Trigonal MnSnTaS6 from first principles

This crystal was modelled from TiSnNbS6 (P3m1; itself made from SnS2 by substitution) by replacing Nb by Ta, then replacing Ti by Mn.

The geometry is from r2SCAN+rVV10 (our DFT code, 500 eV cutoff) under symmetry constraints. Values from rVV10 (our DFT code) and LDA (VASP) follow a separate relaxation.

Computing times, on virtual CPUs of a shared AMD EPYC server
Method | k-points | One run
r2SCAN+rVV10 (our DFT code) | 11×11×2 | 2 min on 1 CPU
rVV10 (our DFT code) | 11×11×2 | 1.7 min on 1 CPU
LDA (VASP) | 11×11×2 | not given
r2SCAN (VASP) | 11×11×2 | not given
HSE06 (our DFT code) | 10×10×2 | 2.7 min on 8 CPUs
PBEsol+DMFT (w2dynamics) | 12×12×2 | not given
One run is the wall time to compute the 9-atom cell from scratch, at fixed geometry with those k-points, plus any analysis of its bands, orbitals and charges, which differs between methods. DMFT's k-points and times are for primitive cells, which can have fewer atoms, and one run covers its bands and all the iterations of its loop.

r2SCAN+rVV10 tends to overstate a metal's moments. The formation energy's elemental references include antiferromagnetic fcc Mn and the S8 molecule. The density of states is a broadened average over interpolated bands, and can be 20% or more from the value at the Fermi level itself. Bulk MnSnTaS6 was computed with parallel spins. At its relaxed geometry under rVV10, the lower of two antiparallel starts ends within 15 meV per magnetic atom, so the true order is left open.

The crystal is trigonal, P3m1 (No. 156), with a = 3.476 Å, c = 17.472 Å. Its sites are S 1b (1/3, 2/3, 0.0847), 1c (2/3, 1/3, 0.2554), 1b (1/3, 2/3, 0.4237), 1c (2/3, 1/3, 0.5910), 1b (1/3, 2/3, 0.7354), 1c (2/3, 1/3, 0.9097); Mn 1a (0, 0, 0.6632); Ta 1a (0, 0, 0.3396); Sn 1a (0, 0, 0.9972).

At 0 K, r2SCAN+rVV10 finds no imaginary vibration at the zone centre.

Property | Method and value
Formation energy (eV/atom) | r2SCAN+rVV10 gives −0.882, rVV10 gives −0.738, LDA gives −0.723
Spin moment per atom (μB) | r2SCAN+rVV10 gives 0.34, rVV10 gives 0.33, LDA gives 0.32
Volume per atom (Å³) | r2SCAN+rVV10 gives 20.32, rVV10 gives 20.62, LDA gives 18.62
Bulk modulus (GPa) | rVV10 gives 42
Density of states at E_F (states/eV per atom) | r2SCAN+rVV10 gives 0.28, rVV10 gives 0.34, LDA gives 0.38
Shear modulus (GPa) | rVV10 gives 24

It has no band gap in r2SCAN+rVV10. It has none in HSE06 either. Dynamical mean-field theory (PBEsol+DMFT in w2dynamics; U = 6 eV and J = 0.76 eV on Mn d; a static U of 3 eV on S p) describes the paramagnet at 600 K. Such results depend on U and J, and some true Mott insulators stay metals. The paramagnet is a metal whose carriers scatter strongly off the large moments of Mn, so no mass enhancement is given. It has unscreened d moments of up to 3.0 μB.